Crystal record: Sr2GeTe5 (Cm)

This crystal was built from Ba2GeTe5 (Cm) by replacing Ba by Sr.

Structure relaxed by PBEsol in our DFT code. Also run on that structure: the hybrid HSE06 (VASP). Relaxed separately: the machine-learned potential PET-OMat-S.

Computing times, on virtual CPUs of a shared Intel Xeon server
Method | k-points | One run
PBEsol (our DFT code) | 6×6×6 | 2.5 min on 2 CPUs
HSE06 (VASP) | 6×6×6 | not given
PET-OMat-S | n/a | under 1 s on 1 CPU
One run is the wall time to compute the 8-atom cell from scratch, at fixed geometry with those k-points, plus any analysis of its bands, orbitals and charges, which differs between methods. HSE06 (VASP) takes its exact exchange from every second k-point along each axis.

HSE06 tends to make a metal's bands too wide and its moments too large, so a GGA is often nearer to measurement. The density of states is a broadened average over interpolated bands, and can be 20% or more from the value at the Fermi level itself.

Property | PBEsol | HSE06 | PET-OMat-S
Formation energy (eV/atom) | −0.770 | n/a | −0.787
Volume per atom (Å³) | 33.15 | n/a | 35.21
Density of states within 0.4 eV of E_F (states/eV per atom) | 0.21 | 0.11 | n/a

It has no band gap in PBEsol, and the states at the Fermi level are mainly Te p. It has none in HSE06 either. r2SCAN in our DFT code has no result, as its relaxation didn't settle in 14 steps. r2SCAN in the program GPAW has no result, as its relaxation didn't settle in 14 steps.

At 0 K, PBEsol finds a vibration that is very soft or unstable.

The crystal is monoclinic (Cm). Its primitive cell in POSCAR format:
Sr2GeTe5
1.0
4.1598 -5.5952 -0.0099
4.1598 5.5952 -0.0099
-4.1424 0 5.7072
Ge Te Sr
1 5 2
Direct
0.0985 0.0985 0.5679
0.2634 0.2634 0.0227
0.4376 0.4376 0.5667
0.7584 0.7584 0.048
0.2295 0.7576 0.517
0.7576 0.2295 0.517
0.7537 0.2478 0.0181
0.2478 0.7537 0.0181